Relaxed structures: BaPt3

Films of BaPt3 with (11-20) faces were cut to different thicknesses. Each has the bulk's composition, and bare surfaces. The in-plane lattice was held at the bulk's, and all atoms relaxed.

The (11-20) surface of BaPt3 (R-3m), 4.5 Å film, relaxed in r2SCAN:
8
Lattice="7.5773 -0.017 0 -2.0399 5.6854 0 0 0 15.2728" pbc="T T F"
Pt 4.908 0.774 6.51
Pt -1.02 2.843 6.548
Pt 0.629 4.894 6.51
Ba 2.769 2.834 6.681
Ba 0 0 8.592
Pt 3.789 -0.009 8.725
Pt 5.438 2.043 8.763
Pt 0.1 3.625 8.763

The (11-20) surface of BaPt3 (R-3m), 4.5 Å film, relaxed in PBEsol:
8
Lattice="7.5111 0.0001 0 -2.0094 5.6318 0 0 0 15.2728" pbc="T T F"
Pt 4.865 0.776 6.514
Pt -1.005 2.816 6.547
Pt 0.637 4.856 6.514
Ba 2.751 2.816 6.763
Ba 0 0 8.509
Pt 3.756 0 8.726
Pt 5.397 2.04 8.759
Pt 0.104 3.592 8.759

The (11-20) surface of BaPt3 (R-3m), 6.8 Å film, relaxed in r2SCAN:
12
Lattice="7.5773 -0.017 0 -2.0399 5.6854 0 0 0 17.5456" pbc="T T F"
Ba 2.769 2.834 6.408
Pt 4.889 0.778 6.536
Pt 0.649 4.89 6.536
Pt -1.02 2.843 6.572
Ba 0 0 8.773
Pt 3.789 -0.009 8.773
Pt 5.374 2.108 8.773
Pt 0.163 3.56 8.773
Pt 4.889 0.778 11.01
Pt -1.02 2.843 10.973
Pt 0.649 4.89 11.01
Ba 2.769 2.834 11.137

The (11-20) surface of BaPt3 (R-3m), 6.8 Å film, relaxed in PBEsol:
12
Lattice="7.5111 0.0001 0 -2.0094 5.6318 0 0 0 17.5456" pbc="T T F"
Pt 4.85 0.78 6.545
Ba 2.751 2.816 6.462
Pt 0.652 4.852 6.545
Pt -1.005 2.816 6.581
Ba 0 0 8.773
Pt 3.756 0 8.773
Pt 5.329 2.108 8.773
Pt 0.173 3.524 8.773
Pt 4.85 0.78 11
Pt -1.005 2.816 10.964
Pt 0.652 4.852 11
Ba 2.751 2.816 11.083

The (11-20) surface of BaPt3 (R-3m), 9.1 Å film, relaxed in r2SCAN:
16
Lattice="7.5773 -0.017 0 -2.0399 5.6854 0 0 0 19.8183" pbc="T T F"
Pt 4.906 0.743 6.526
Ba 2.769 2.834 6.525
Pt 0.631 4.925 6.526
Pt -1.02 2.843 6.566
Ba 0 0 8.523
Pt 3.789 -0.009 8.789
Pt 5.433 2.063 8.805
Pt 0.105 3.606 8.805
Pt 4.913 0.754 11.013
Pt -1.02 2.843 11.03
Pt 0.624 4.914 11.013
Ba 2.769 2.834 11.295
Ba 0 0 13.293
Pt 3.789 -0.009 13.253
Pt 5.44 2.074 13.292
Pt 0.098 3.594 13.292

The (11-20) surface of BaPt3 (R-3m), 9.1 Å film, relaxed in PBEsol:
16
Lattice="7.5111 0.0001 0 -2.0094 5.6318 0 0 0 19.8183" pbc="T T F"
Pt 4.867 0.746 6.543
Pt 0.635 4.886 6.543
Pt -1.005 2.816 6.581
Ba 2.751 2.816 6.603
Ba 0 0 8.521
Pt 3.756 0 8.795
Pt 5.386 2.061 8.808
Pt 0.116 3.571 8.808
Pt 4.876 0.755 11.01
Pt -1.005 2.816 11.023
Pt 0.626 4.876 11.01
Ba 2.751 2.816 11.298
Ba 0 0 13.215
Pt 3.756 0 13.238
Pt 5.395 2.07 13.276
Pt 0.106 3.562 13.276
